Relaxed structures: AgGaO2

In AgGaO2, one Ga atom in 7 was replaced by Mo, Ru or Sb. All runs used one cell of 28 atoms, in which the atoms and the lattice relaxed.

AgGaO2 (R-3m), relaxed in SG4 (VASP):
{"group": "R-3m", "cell": {"a": 2.986, "c": 18.54}, "sites": [["Ag", "3a", 0, 0, 0], ["Ga", "3b", 0, 0, 0.5], ["O", "6c", 0, 0, 0.1123]]}

Mo substituting for Ga in AgGaO2 (R-3m), 1 in 7, spin-polarized, relaxed in r2SCAN (VASP):
{"group": "R-3", "cell": {"a": 8.005, "c": 18.664}, "sites": [["Ag", "3b", 0, 0, 0.5], ["Ag", "18f", 0.0475, 0.8075, 0.1668], ["Ga", "18f", 0.0435, 0.81, 0.6667], ["Mo", "3a", 0, 0, 0], ["O", "6c", 0, 0, 0.387], ["O", "18f", 0.0454, 0.8084, 0.2795], ["O", "18f", 0.0506, 0.7999, 0.0542]]}

Mo substituting for Ga in AgGaO2 (R-3m), 1 in 7, spin-polarized, relaxed in PBEsol (VASP):
{"group": "R-3", "cell": {"a": 7.985, "c": 18.567}, "sites": [["Ag", "3b", 0, 0, 0.5], ["Ag", "18f", 0.0474, 0.8076, 0.1667], ["Ga", "18f", 0.0436, 0.8099, 0.6667], ["Mo", "3a", 0, 0, 0], ["O", "6c", 0, 0, 0.3876], ["O", "18f", 0.0453, 0.8082, 0.2792], ["O", "18f", 0.05, 0.8024, 0.0544]]}

Ru substituting for Ga in AgGaO2 (R-3m), 1 in 7, spin-polarized, relaxed in r2SCAN (VASP):
{"group": "R-3", "cell": {"a": 7.972, "c": 18.603}, "sites": [["Ag", "3b", 0, 0, 0.5], ["Ag", "18f", 0.0477, 0.809, 0.1662], ["Ga", "18f", 0.0451, 0.8098, 0.6669], ["O", "6c", 0, 0, 0.3871], ["O", "18f", 0.0468, 0.8092, 0.279], ["O", "18f", 0.0498, 0.8033, 0.0534], ["Ru", "3a", 0, 0, 0]]}

Ru substituting for Ga in AgGaO2 (R-3m), 1 in 7, spin-polarized, relaxed in PBEsol (VASP):
{"group": "R-3", "cell": {"a": 7.95, "c": 18.518}, "sites": [["Ag", "3b", 0, 0, 0.5], ["Ag", "18f", 0.0472, 0.8086, 0.1662], ["Ga", "18f", 0.0452, 0.8097, 0.6669], ["O", "6c", 0, 0, 0.3877], ["O", "18f", 0.0466, 0.8089, 0.2788], ["O", "18f", 0.049, 0.8061, 0.0537], ["Ru", "3a", 0, 0, 0]]}

Sb substituting for Ga in AgGaO2 (R-3m), 1 in 7, relaxed in r2SCAN (VASP):
{"group": "R-3", "cell": {"a": 7.958, "c": 19.374}, "sites": [["Ag", "3a", 0, 0, 0], ["Ag", "18f", 0.0461, 0.2382, 0.6693], ["Ga", "18f", 0.0414, 0.2307, 0.1658], ["O", "6c", 0, 0, 0.1119], ["O", "18f", 0.0433, 0.2363, 0.7827], ["O", "18f", 0.048, 0.2374, 0.5538], ["Sb", "3b", 0, 0, 0.5]]}

Sb substituting for Ga in AgGaO2 (R-3m), 1 in 7, relaxed in PBEsol (VASP):
{"group": "R-3", "cell": {"a": 8.051, "c": 18.763}, "sites": [["Ag", "3b", 0, 0, 0.5], ["Ag", "18f", 0.0473, 0.8019, 0.1687], ["Ga", "18f", 0.0408, 0.8102, 0.6665], ["O", "6c", 0, 0, 0.3874], ["O", "18f", 0.0427, 0.8067, 0.2803], ["O", "18f", 0.0514, 0.7959, 0.0567], ["Sb", "3a", 0, 0, 0]]}

Sb substituting for Ga in AgGaO2 (R-3m), 1 in 7, relaxed in SG4 (VASP):
{"group": "R-3", "cell": {"a": 7.974, "c": 19.117}, "sites": [["Ag", "3b", 0, 0, 0.5], ["Ag", "18f", 0.0465, 0.8065, 0.1692], ["Ga", "18f", 0.0413, 0.8106, 0.666], ["O", "6c", 0, 0, 0.3884], ["O", "18f", 0.0431, 0.8068, 0.2816], ["O", "18f", 0.0486, 0.8073, 0.0554], ["Sb", "3a", 0, 0, 0]]}
